SrCaMn2Bi4 (P4mm)

The starting structure is that of CaMnBi2 (P4/nmm), with half of the Ca replaced by Sr in one ordered arrangement.

Method
We optimised the atoms and lattice with plane-wave PBE in VASP, keeping the symmetry. We then ran LAK (VASP) on the result. For comparison we relaxed it with the machine-learned potential PET-OMat-S.

Computing times, on virtual CPUs of a shared server
Method | k-points | One run
PBE (VASP) | 8×8×3 | 3.8 min on 8 CPUs
LAK (VASP) | 8×8×3 | 31 min on 8 CPUs
PET-OMat-S | n/a | under 1 s on 1 CPU
One run is the wall time to compute the 8-atom cell from scratch, at fixed geometry with those k-points, plus any analysis of its bands, orbitals and charges, which differs between methods.

The density of states is a broadened average over interpolated bands, and can be 20% or more from the value at the Fermi level itself. The formation energy's elemental references include antiferromagnetic fcc Mn. Bulk SrCaMn2Bi4 was computed with parallel spins. At its relaxed geometry under PBE, one antiparallel start ends about 250 meV per magnetic atom lower, so the moment, gap and stability given are not the ground state's. The k-mesh alone can make changes of about 3% in the density of states, so its trend here is hardly resolved.

Properties
Method | Formation energy (eV/atom) | Spin moment per atom (μB) | Volume per atom (Å³) | Density of states at E_F (states/eV per atom)
PBE | −0.262 | 0.99 | 28.91 | 0.69
PET-OMat-S | −0.242 | n/a | 29.02 | n/a
LAK | n/a | 1.12 | n/a | 0.48

It has no band gap in PBE, and the states at the Fermi level are mainly Mn d and Bi p. With 10×10×4 k-points in place of 8×8×3, PBE gives a density of states at E_F of 0.76 states/eV per atom.

Stability
At 0 K, PET-OMat-S finds it unstable, with imaginary vibration at the zone centre (down to 49i cm⁻¹).

Structure
The crystal is tetragonal (P4mm). Its primitive cell in extended XYZ format, in Å:
8
Lattice="4.5926 0 0 0 0 -4.5926 0 10.9651 0" pbc="T T T"
Ca 0 8.197 0
Mn 0 10.879 -2.296
Mn 2.296 10.879 0
Sr 2.296 2.858 -2.296
Bi 0 5.612 -2.296
Bi 2.296 5.612 0
Bi 0 1.583 0
Bi 2.296 9.206 -2.296